Relaxed structures: Li3Al2

Films of Li3Al2 with (0001) faces were cut to different thicknesses. Each has the bulk's composition, and bare surfaces. Indices refer to the conventional cell of the ordered crystal (R-3m). On the cubic axes of the simpler crystal in which Li and Al aren't told apart, (0001) is of the type {111}. The in-plane lattice was held at the bulk's, and all atoms relaxed.

The (0001) surface of Li3Al2 (R-3m), 4.7 Å film, relaxed in PBE (GPAW):
5
Lattice="4.4586 0 0 -2.2293 3.8613 0 0 0 16.8129" pbc="T T F"
Li 2.229 1.287 6.348
Al 0 0 7.787
Li 0 2.574 8.406
Al 2.229 1.287 9.026
Li 0 0 10.465

The (0001) surface of Li3Al2 (R-3m), 9.4 Å film, relaxed in PBE (GPAW):
10
Lattice="4.4586 0 0 -2.2293 3.8613 0 0 0 21.5117" pbc="T T F"
Al 0 0 6.677
Li 2.229 1.287 7.43
Li 0 2.574 8.392
Li 0 0 9.454
Al 2.229 1.287 10.259
Al 0 2.574 11.252
Li 0 0 12.058
Li 2.229 1.287 13.12
Li 0 2.574 14.082
Al 0 0 14.835

The (0001) surface of Li3Al2 (R-3m), 14.1 Å film, relaxed in PBE (GPAW):
15
Lattice="4.4586 0 0 -2.2293 3.8613 0 0 0 26.2106" pbc="T T F"
Al 0 0 6.673
Li 2.229 1.287 7.418
Li 0 2.574 8.361
Li 0 0 9.479
Al 2.229 1.287 10.251
Al 0 2.574 11.178
Li 0 0 12.157
Li 2.229 1.287 13.105
Li 0 2.574 14.054
Al 0 0 15.033
Al 2.229 1.287 15.96
Li 0 2.574 16.731
Li 0 0 17.849
Li 2.229 1.287 18.793
Al 0 2.574 19.538

The (0001) surface of Li3Al2 (R-3m), 18.8 Å film, relaxed in PBE (GPAW):
20
Lattice="4.4586 0 0 -2.2293 3.8613 0 0 0 30.9095" pbc="T T F"
Al 0 0 6.637
Li 2.229 1.287 7.382
Li 0 2.574 8.366
Li 0 0 9.447
Al 2.229 1.287 10.229
Al 0 2.574 11.182
Li 0 0 12.142
Li 2.229 1.287 13.066
Li 0 2.574 14.067
Al 0 0 15.032
Al 2.229 1.287 15.878
Li 0 2.574 16.842
Li 0 0 17.844
Li 2.229 1.287 18.768
Al 0 2.574 19.727
Al 0 0 20.681
Li 2.229 1.287 21.463
Li 0 2.574 22.543
Li 0 0 23.527
Al 2.229 1.287 24.272
